Relaxed structures: NiO

Biaxial strain was applied to NiO in the (001) plane. Positive strain is tensile. The atoms and the rest of the lattice relaxed, so that the only stress is the imposed one.

NiO (Fm-3m), -2% biaxial strain in the (001) plane, spin-polarized, not the ground state, relaxed in PBEsol (VASP):
{"group": "I4/mmm", "cell": {"a": 2.848, "c": 4.221}, "sites": [["Ni", "2a", 0, 0, 0], ["O", "2b", 0, 0, 0.5]]}

NiO (Fm-3m), -1% biaxial strain in the (001) plane, spin-polarized, not the ground state, relaxed in PBEsol (VASP):
{"group": "I4/mmm", "cell": {"a": 2.878, "c": 4.16}, "sites": [["Ni", "2a", 0, 0, 0], ["O", "2b", 0, 0, 0.5]]}

NiO (Fm-3m), +1% biaxial strain in the (001) plane, spin-polarized, not the ground state, relaxed in PBEsol (VASP):
{"group": "I4/mmm", "cell": {"a": 2.936, "c": 4.067}, "sites": [["Ni", "2a", 0, 0, 0], ["O", "2b", 0, 0, 0.5]]}

NiO (Fm-3m), +2% biaxial strain in the (001) plane, spin-polarized, not the ground state, relaxed in PBEsol (VASP):
{"group": "I4/mmm", "cell": {"a": 2.965, "c": 4.028}, "sites": [["Ni", "2a", 0, 0, 0], ["O", "2b", 0, 0, 0.5]]}

NiO (Fm-3m), +2% biaxial strain in the (001) plane, other dimensions held, spin-polarized, not the ground state, relaxed in PBEsol (VASP):
{"group": "I4/mmm", "cell": {"a": 2.965, "c": 4.111}, "sites": [["Ni", "2a", 0, 0, 0], ["O", "2b", 0, 0, 0.5]]}
